Relaxed structures: ScGa2AlN4

In ScGa2AlN4, one Sc atom in 4 was replaced by Mg, Zr or Hf. All runs used one cell of 32 atoms, in which the atoms and the lattice relaxed.

ScGa2AlN4 (P3m1), relaxed in PBE (Quantum ESPRESSO):
{"group": "P3m1", "cell": {"a": 3.266, "c": 10.55}, "sites": [["Al", "1a", 0, 0, 0.7441], ["Ga", "1a", 0, 0, 0.2575], ["Ga", "1c", "2/3", "1/3", 0.5043], ["N", "1a", 0, 0, 0.4461], ["N", "1a", 0, 0, 0.9234], ["N", "1c", "2/3", "1/3", 0.1974], ["N", "1c", "2/3", "1/3", 0.6932], ["Sc", "1c", "2/3", "1/3", 0.9941]]}

Mg substituting for Sc in ScGa2AlN4 (P3m1), 1 in 4, spin-polarized, relaxed in PBE (Quantum ESPRESSO):
{"group": "P3m1", "cell": {"a": 6.494, "c": 10.615}, "sites": [["Al", "1c", "2/3", "1/3", 0.7442], ["Al", "3d", 0.1657, 0.3314, 0.7456], ["Ga", "1a", 0, 0, 0.5052], ["Ga", "1c", "2/3", "1/3", 0.2584], ["Ga", "3d", 0.0009, 0.5005, 0.5052], ["Ga", "3d", 0.1654, 0.3309, 0.2574], ["Mg", "1a", 0, 0, 0.9972], ["N", "1a", 0, 0, 0.1969], ["N", "1a", 0, 0, 0.6909], ["N", "1c", "2/3", "1/3", 0.4462], ["N", "1c", "2/3", "1/3", 0.9213], ["N", "3d", 0.0001, 0.5001, 0.6919], ["N", "3d", 0.1667, 0.3334, 0.445], ["N", "3d", 0.1673, 0.3345, 0.9222], ["N", "3d", 0.5001, 0.0001, 0.1985], ["Sc", "3d", 0.5002, 0.0004, 0.9942]]}

Zr substituting for Sc in ScGa2AlN4 (P3m1), 1 in 4, spin-polarized, relaxed in PBE (Quantum ESPRESSO):
{"group": "P3m1", "cell": {"a": 6.545, "c": 10.598}, "sites": [["Al", "1c", "2/3", "1/3", 0.7441], ["Al", "3d", 0.1671, 0.3343, 0.7417], ["Ga", "1a", 0, 0, 0.5041], ["Ga", "1c", "2/3", "1/3", 0.2579], ["Ga", "3d", 0.1682, 0.3363, 0.2589], ["Ga", "3d", 0.5003, 0.0007, 0.5041], ["N", "1a", 0, 0, 0.1991], ["N", "1a", 0, 0, 0.6931], ["N", "1c", "2/3", "1/3", 0.4465], ["N", "1c", "2/3", "1/3", 0.922], ["N", "3d", 0.0001, 0.5, 0.6927], ["N", "3d", 0.0001, 0.5, 0.199], ["N", "3d", 0.1662, 0.3325, 0.9213], ["N", "3d", 0.1666, 0.3332, 0.447], ["Sc", "3d", 0.5011, 0.0023, 0.9947], ["Zr", "1a", 0, 0, 0.9954]]}

Hf substituting for Sc in ScGa2AlN4 (P3m1), 1 in 4, relaxed in PBE (Quantum ESPRESSO):
{"group": "P3m1", "cell": {"a": 6.541, "c": 10.585}, "sites": [["Al", "1c", "2/3", "1/3", 0.7442], ["Al", "3d", 0.1669, 0.3338, 0.7421], ["Ga", "1a", 0, 0, 0.5041], ["Ga", "1c", "2/3", "1/3", 0.258], ["Ga", "3d", 0.168, 0.3361, 0.2584], ["Ga", "3d", 0.5002, 0.0005, 0.5041], ["Hf", "1a", 0, 0, 0.9948], ["N", "1a", 0, 0, 0.1965], ["N", "1a", 0, 0, 0.6929], ["N", "1c", "2/3", "1/3", 0.4469], ["N", "1c", "2/3", "1/3", 0.9223], ["N", "3d", 0.0003, 0.5002, 0.6931], ["N", "3d", 0.1649, 0.3297, 0.922], ["N", "3d", 0.1665, 0.333, 0.4467], ["N", "3d", 0.5, 0.0001, 0.199], ["Sc", "3d", 0.5012, 0.0024, 0.9948]]}
